Relaxed structures: Al3Ni2

Films of Al3Ni2 with (10-11) faces were cut to different thicknesses. Each has the bulk's composition, and bare surfaces. The in-plane lattice was held at the bulk's, and all atoms relaxed.

Al3Ni2 (R-3m), relaxed in PBEsol (VASP):
{"group": "R-3m", "cell": {"a": 2.746, "c": 29.785}, "sites": [["Al", "3a", 0, 0, 0], ["Al", "6c", 0, 0, 0.2064], ["Ni", "6c", 0, 0, 0.3975]]}

The (10-11) surface of Al3Ni2 (R-3m), 4.7 Å film, relaxed in PBEsol (VASP):
10
Lattice="10.0544 -0.0029 0 -0.3743 2.7208 0 0 0 17.2518" pbc="T T F"
Ni 1.394 0.192 6.939
Al 3.792 0.522 7.12
Al 5.868 2.194 7.438
Al 9.467 1.302 7.468
Ni 2.275 1.699 8.586
Ni 7.778 2.456 8.666
Al 0.96 0.132 9.784
Al 4.185 1.962 9.814
Al 6.636 0.913 10.132
Ni 9.034 1.243 10.313

The (10-11) surface of Al3Ni2 (R-3m), 7.1 Å film, relaxed in PBEsol (VASP):
15
Lattice="10.0544 -0.0029 0 -0.3743 2.7208 0 0 0 19.6207" pbc="T T F"
Al 5.935 2.203 6.741
Al 9.484 1.305 7.123
Ni 1.452 0.2 7.463
Al 3.839 0.528 7.861
Ni 7.816 2.462 8.322
Al 6.281 0.864 9.192
Ni 2.111 1.677 9.215
Al 0.374 0.051 9.81
Ni 8.316 1.144 10.406
Al 4.146 1.957 10.429
Ni 2.611 0.359 11.299
Al 6.588 2.293 11.76
Ni 8.975 2.621 12.158
Al 0.943 1.516 12.498
Al 4.492 0.618 12.879

The (10-11) surface of Al3Ni2 (R-3m), 9.5 Å film, relaxed in PBEsol (VASP):
20
Lattice="10.0544 -0.0029 0 -0.3743 2.7208 0 0 0 21.9895" pbc="T T F"
Al 5.973 2.208 6.847
Al 9.39 1.292 7.125
Ni 1.379 0.19 7.398
Al 3.786 0.521 7.834
Ni 7.827 2.463 8.482
Ni 2.035 1.666 9.165
Al 6.268 0.862 9.26
Al 0.315 0.043 9.717
Al 3.989 1.935 10.375
Ni 8.383 1.153 10.652
Ni 2.418 0.333 11.338
Al 6.438 2.272 11.614
Al 0.432 1.446 12.273
Al 4.533 0.624 12.73
Ni 8.391 2.541 12.825
Ni 2.599 1.744 13.507
Al 7.015 0.965 14.155
Ni 9.422 1.296 14.592
Al 1.411 0.194 14.865
Al 4.454 1.999 15.143
